Relaxed structures: Au3Ag2Cu7

The amount of Mn in Au3Ag2Cu7 was varied, by putting it in place of one Cu atom (site 2 of 4) in cells of 24 and 12 atoms. In each cell the atoms and the lattice relaxed.

Mn substituting for Cu (site 2 of 4) in Au3Ag2Cu7 (P-4m2), 7.14% Mn, spin-polarized, relaxed in PBEsol (VASP):
{"group": "I-42m", "cell": {"a": 5.356, "c": 23.146}, "sites": [["Ag", "8i", 0.2451, 0.2451, 0.4134], ["Au", "4c", 0, 0.5, 0], ["Au", "8h", 0, 0.5, 0.1721], ["Cu", "2b", 0, 0, 0.5], ["Cu", "4e", 0, 0, 0.1719], ["Cu", "4e", 0, 0, 0.3267], ["Cu", "8i", 0.2464, 0.2464, 0.0865], ["Cu", "8i", 0.25, 0.25, 0.7501], ["Mn", "2a", 0, 0, 0]]}

Mn substituting for Cu (site 2 of 4) in Au3Ag2Cu7 (P-4m2), 14.3% Mn, spin-polarized, relaxed in PBEsol (VASP):
12
Lattice="3.8039 0 0 0 3.8039 0 0 0 11.5788" pbc="T T T"
Au 0 0 0
Mn 1.902 1.902 0
Cu 1.902 0 2.018
Ag 0 1.902 2.026
Au 0 0 3.999
Cu 1.902 1.902 4.007
Cu 1.902 0 5.792
Cu 0 1.902 5.786
Au 0 0 7.58
Cu 1.902 1.902 7.572
Ag 1.902 0 9.553
Cu 0 1.902 9.561
